Relaxed structures: W6Mo

Films of W6Mo were cut with (100) or (110) faces. Each has the bulk's composition, and bare surfaces. Indices refer to the conventional cell of the ordered crystal (C2/m). On the cubic axes of the simpler crystal in which Mo and W aren't told apart, (100) is of the type {211} and (110) is of the type {431}. The in-plane lattice was held at the bulk's, and all atoms relaxed.

The (100) surface of W6Mo (C2/m), 9.0 Å film, relaxed in r2SCAN (VASP):
7
Lattice="4.4806 0 0 0 2.7467 0 0 0 20.7295" pbc="T T F"
W 2.24 0.534 6.66
W 0 2.276 7.75
W 2.24 1.334 9.056
Mo 0 0.454 10.365
W 2.24 2.321 11.674
W 0 1.38 12.979
W 2.24 0.375 14.07

The (100) surface of W6Mo (C2/m), 9.0 Å film, relaxed in PBEsol (GPAW):
7
Lattice="4.4544 0 0 0 2.7274 0 0 0 20.7295" pbc="T T F"
W 2.227 0.529 6.679
W 0 2.258 7.769
W 2.227 1.328 9.069
Mo 0 0.451 10.365
W 2.227 2.301 11.661
W 0 1.372 12.961
W 2.227 0.374 14.051

The (110) surface of W6Mo (C2/m), 8.7 Å film, relaxed in r2SCAN (VASP):
14
Lattice="2.7467 -0.0001 0 -0.9194 9.3376 0 0 0 21.0368" pbc="T T F"
W 0.402 1.365 6.664
W 1.315 3.8 7.183
W -0.424 6.273 7.788
Mo 0.459 8.78 8.293
W 2.303 1.976 8.97
W 0.459 4.503 9.568
W 1.38 7.023 10.215
W 0.447 0.166 10.822
W 1.369 2.687 11.469
W -0.476 5.213 12.067
Mo 0.449 7.747 12.744
W 2.251 0.916 13.248
W 0.512 3.389 13.854
W 1.426 5.825 14.373
